Relaxed structures: Sr2RuRhO6

In Sr2RuRhO6, every Ru atom was replaced by Mo, Re or Os. Each began in the structure of Sr2RuRhO6, and the atoms and the lattice relaxed within its symmetry.

Sr2MoRhO6 (R-3), relaxed in PBEsol (Quantum ESPRESSO):
{"group": "R-3", "cell": {"a": 5.626, "c": 13.366}, "sites": [["Mo", "3b", 0, 0, 0.5], ["O", "18f", 0.0147, 0.4463, 0.2493], ["Rh", "3a", 0, 0, 0], ["Sr", "6c", 0, 0, 0.2489]]}

Sr2ReRhO6 (R-3), spin-polarized, relaxed in PBEsol (Quantum ESPRESSO) (doubtful):
{"group": "R-3", "cell": {"a": 5.661, "c": 13.266}, "sites": [["O", "18f", 0.0201, 0.4399, 0.25], ["Re", "3b", 0, 0, 0.5], ["Rh", "3a", 0, 0, 0], ["Sr", "6c", 0, 0, 0.2489]]}

Sr2OsRhO6 (R-3), spin-polarized, relaxed in PBEsol (Quantum ESPRESSO):
{"group": "R-3", "cell": {"a": 5.633, "c": 13.209}, "sites": [["O", "18f", 0.0102, 0.4364, 0.2498], ["Os", "3b", 0, 0, 0.5], ["Rh", "3a", 0, 0, 0], ["Sr", "6c", 0, 0, 0.2492]]}
